Relaxed structures: RuSi4P4

In RuSi4P4, one P atom in 16 (site 2 of 4) was replaced by Sb or Pb. All runs used one cell of 36 atoms, in which the atoms and the lattice relaxed.

RuSi4P4 (P1), relaxed in r2SCAN+rVV10:
36
Lattice="4.1506 5.0325 5.724 -4.5247 -5.6147 5.7204 5.7331 -5.0298 -5.7228" pbc="T T T"
Si 3.6 -3.317 -3.245
P 4.645 -4.03 -1.377
Si 5.694 -2.111 -0.678
Ru 3.078 -5.319 0
P 0.393 -8.482 0.704
P 2.259 -3.159 0.705
P 7.201 -3.158 0.706
Si 1.553 -6.574 1.296
Si 3.42 -1.251 1.298
Si 8.362 -1.25 1.298
P -0.308 -5.32 1.828
P 4.634 -5.319 1.828
P 1.559 0.003 1.829
P 6.5 0.004 1.83
Si 0.943 -3.609 2.477
Si 5.884 -3.607 2.477
Si 2.809 1.714 2.478
P 2.55 -7.379 3.228
P -0.525 -2.058 3.229
P 4.417 -2.056 3.23
Si -1.105 -5.662 3.949
Si 3.837 -5.66 3.95
Si 0.762 -0.339 3.951
Si 5.704 -0.338 3.951
P -2.955 -4.323 4.344
P 1.987 -4.322 4.345
P 3.853 1.001 4.346
Si -1.906 -2.404 5.043
Si 3.036 -2.403 5.044
Si 4.903 2.92 5.045
Ru -4.522 -5.612 5.721
Ru 0.42 -5.611 5.722
Ru 2.286 -0.288 5.723
P -0.399 -3.451 6.427
Si 0.762 -1.543 7.02
P 1.759 -2.348 8.952

RuSi4P4 (P1), relaxed in HSE06:
36
Lattice="4.1393 5.0151 5.716 -4.5108 -5.5993 5.7149 5.7248 -5.0198 -5.7136" pbc="T T T"
Si 3.596 -3.313 -3.241
P 4.636 -4.027 -1.373
Si 5.684 -2.11 -0.674
Ru 3.08 -5.303 0.003
P 0.4 -8.463 0.703
P 2.259 -3.155 0.703
P 7.191 -3.157 0.704
Si 1.555 -6.556 1.298
Si 8.346 -1.25 1.299
Si 3.414 -1.248 1.298
P -0.308 -5.312 1.826
P 4.624 -5.315 1.827
P 1.551 -0.004 1.826
P 6.483 -0.006 1.827
Si 0.944 -3.604 2.474
Si 5.876 -3.606 2.475
Si 2.803 1.705 2.474
P 2.551 -7.363 3.227
P -0.522 -2.052 3.226
P 4.41 -2.055 3.227
Si -1.096 -5.644 3.948
Si 3.837 -5.647 3.949
Si 0.764 -0.336 3.948
Si 5.696 -0.338 3.949
P -2.948 -4.316 4.34
P 1.984 -4.318 4.341
P 3.843 0.99 4.341
Si -1.899 -2.399 5.04
Si 3.033 -2.401 5.041
Si 4.892 2.907 5.041
Ru -4.504 -5.591 5.717
Ru 0.428 -5.594 5.718
Ru 2.287 -0.285 5.718
P -0.393 -3.446 6.417
Si 0.762 -1.539 7.012
P 1.758 -2.346 8.942

Sb substituting for P (site 2 of 4) in RuSi4P4 (P1), 1 in 16, relaxed in r2SCAN:
36
Lattice="4.1973 5.0784 5.7618 -4.573 -5.6816 5.7699 5.783 -5.0661 -5.7582" pbc="T T T"
Si 3.628 -3.35 -3.248
P 4.686 -4.066 -1.377
Si 5.737 -2.134 -0.678
Si 0.881 -2.011 -0.611
Ru 1.217 -10.709 0.021
Ru 3.131 -5.396 0.013
Ru 4.99 -0.004 0.009
P 0.365 -8.547 0.741
P 7.245 -3.191 0.718
P 2.323 -3.166 0.757
Si 1.535 -6.61 1.31
Si 8.462 -1.257 1.278
Si 3.476 -1.244 1.353
P -0.334 -5.353 1.848
P 1.545 0.006 1.839
P 6.6 -0.012 1.823
P 4.666 -5.398 1.876
Si 2.712 1.817 2.34
Si 5.931 -3.677 2.501
Si 0.948 -3.64 2.492
P 2.52 -7.403 3.245
P -0.524 -2.07 3.218
P 4.486 -2.118 3.277
Si 5.909 -0.481 3.938
Si -1.105 -5.713 3.984
Si 3.86 -5.704 3.998
Si 0.756 -0.356 3.991
P -2.974 -4.36 4.376
P 1.992 -4.362 4.377
Sb 3.891 1.001 4.381
Si -1.893 -2.43 5.049
Si 3.039 -2.436 5.108
Ru 2.214 -0.367 5.829
P -0.418 -3.502 6.435
Si 0.723 -1.614 7.116
P 1.802 -2.369 9.036

Pb substituting for P (site 2 of 4) in RuSi4P4 (P1), 1 in 16, spin-polarized, relaxed in r2SCAN:
36
Lattice="4.2158 5.0932 5.7727 -4.5959 -5.7054 5.7893 5.7805 -5.0555 -5.7711" pbc="T T T"
Si 3.622 -3.35 -3.254
P 4.689 -4.055 -1.381
Si 5.743 -2.113 -0.695
Si 0.949 -1.978 -0.593
Ru 1.192 -10.713 0.023
Ru 3.109 -5.374 0.012
Ru 4.993 0.012 0.006
P 7.241 -3.186 0.704
P 0.337 -8.558 0.75
P 2.356 -3.145 0.798
Si 1.509 -6.612 1.322
Si 8.48 -1.242 1.251
Si 3.485 -1.215 1.375
P -0.362 -5.357 1.846
P 1.543 0.022 1.841
P 6.612 -0.001 1.814
P 4.653 -5.399 1.885
Si 2.721 1.819 2.337
Si 5.923 -3.668 2.492
Si 0.931 -3.646 2.496
P 2.506 -7.404 3.243
P -0.54 -2.067 3.21
P 4.482 -2.098 3.302
Si 6.006 -0.554 3.924
Si -1.118 -5.723 3.987
Si 3.845 -5.706 4.005
Si 0.757 -0.368 3.999
P -2.993 -4.37 4.376
P 1.975 -4.373 4.384
Pb 3.883 1.031 4.483
Si -1.899 -2.441 5.047
Si 3.015 -2.447 5.134
Ru 2.174 -0.413 5.869
P -0.451 -3.511 6.449
Si 0.697 -1.64 7.147
P 1.806 -2.371 9.066

Pb substituting for P (site 2 of 4) in RuSi4P4 (P1), 1 in 16, spin-polarized, relaxed in PBEsol (doubtful):
36
Lattice="4.1875 5.0457 5.7422 -4.5615 -5.6647 5.7672 5.7566 -5.0237 -5.7379" pbc="T T T"
Si 3.617 -3.332 -3.238
P 4.657 -4.05 -1.354
Si 5.702 -2.111 -0.677
Si 0.955 -1.962 -0.573
Ru 1.216 -10.619 0.034
Ru 3.126 -5.327 0.032
Ru 4.981 0.02 0.014
P 0.365 -8.505 0.741
P 7.226 -3.187 0.685
P 2.376 -3.149 0.786
Si 8.443 -1.246 1.236
Si 1.515 -6.555 1.316
Si 3.475 -1.206 1.376
P -0.369 -5.323 1.826
P 1.522 0.009 1.828
P 6.56 -0.023 1.796
P 4.62 -5.383 1.876
Si 2.696 1.819 2.314
Si 5.906 -3.651 2.48
Si 0.937 -3.622 2.48
P 2.483 -7.355 3.243
P -0.547 -2.058 3.194
P 4.446 -2.103 3.3
Si 5.983 -0.561 3.916
Si -1.094 -5.676 3.978
Si 3.836 -5.666 4.004
Si 0.758 -0.367 3.99
P -2.98 -4.352 4.372
P 1.954 -4.362 4.382
Pb 3.874 0.993 4.428
Si -1.89 -2.426 5.037
Si 2.988 -2.438 5.127
Ru 2.167 -0.398 5.86
P -0.421 -3.505 6.408
Si 0.7 -1.635 7.123
P 1.8 -2.372 9.031

Pb substituting for P (site 2 of 4) in RuSi4P4 (P1), 1 in 16, spin-polarized, relaxed in r2SCAN+rVV10:
36
Lattice="4.2075 5.0841 5.763 -4.5861 -5.6919 5.7761 5.7666 -5.0451 -5.7608" pbc="T T T"
Si 3.616 -3.342 -3.248
P 4.676 -4.048 -1.376
Si 5.727 -2.109 -0.692
Si 0.946 -1.975 -0.59
Ru 1.19 -10.687 0.02
Ru 3.103 -5.358 0.013
Ru 4.984 0.015 0.006
P 0.339 -8.539 0.744
P 7.229 -3.179 0.7
P 2.356 -3.14 0.795
Si 8.461 -1.238 1.246
Si 1.505 -6.596 1.317
Si 3.478 -1.211 1.374
P -0.364 -5.344 1.839
P 1.538 0.023 1.837
P 6.596 0.002 1.808
P 4.64 -5.386 1.878
Si 2.717 1.817 2.331
Si 5.911 -3.657 2.486
Si 0.929 -3.636 2.489
P 2.497 -7.389 3.237
P -0.542 -2.062 3.203
P 4.468 -2.094 3.297
Si 5.993 -0.552 3.916
Si -1.117 -5.709 3.979
Si 3.836 -5.693 3.997
Si 0.756 -0.366 3.992
P -2.988 -4.361 4.368
P 1.968 -4.364 4.376
Pb 3.876 1.029 4.472
Si -1.898 -2.434 5.037
Si 3.006 -2.441 5.125
Ru 2.171 -0.407 5.859
P -0.445 -3.503 6.432
Si 0.696 -1.635 7.133
P 1.8 -2.365 9.049

Pb substituting for P (site 2 of 4) in RuSi4P4 (P1), 1 in 16, spin-polarized, relaxed in HSE06:
36
Lattice="4.195 5.0678 5.7552 -4.5741 -5.6763 5.7718 5.7584 -5.0347 -5.7544" pbc="T T T"
Si 3.611 -3.337 -3.246
P 4.666 -4.044 -1.374
Si 5.717 -2.107 -0.69
Si 0.949 -1.969 -0.584
Ru 1.2 -10.653 0.022
Ru 3.101 -5.338 0.013
Ru 4.978 0.018 0.006
P 0.344 -8.521 0.743
P 7.215 -3.177 0.698
P 2.357 -3.133 0.796
Si 8.446 -1.239 1.242
Si 1.503 -6.579 1.318
Si 3.472 -1.204 1.375
P -0.368 -5.336 1.838
P 1.53 0.016 1.833
P 6.581 -0.009 1.8
P 4.625 -5.381 1.873
Si 2.714 1.804 2.326
Si 5.897 -3.657 2.481
Si 0.928 -3.631 2.483
P 2.497 -7.373 3.235
P -0.541 -2.055 3.199
P 4.458 -2.091 3.296
Si 5.989 -0.558 3.908
Si -1.111 -5.69 3.978
Si 3.834 -5.68 3.996
Si 0.755 -0.362 3.989
P -2.984 -4.353 4.366
P 1.963 -4.36 4.371
Pb 3.864 1.028 4.475
Si -1.895 -2.427 5.031
Si 2.999 -2.438 5.124
Ru 2.168 -0.404 5.857
P -0.443 -3.497 6.42
Si 0.694 -1.631 7.126
P 1.798 -2.36 9.04
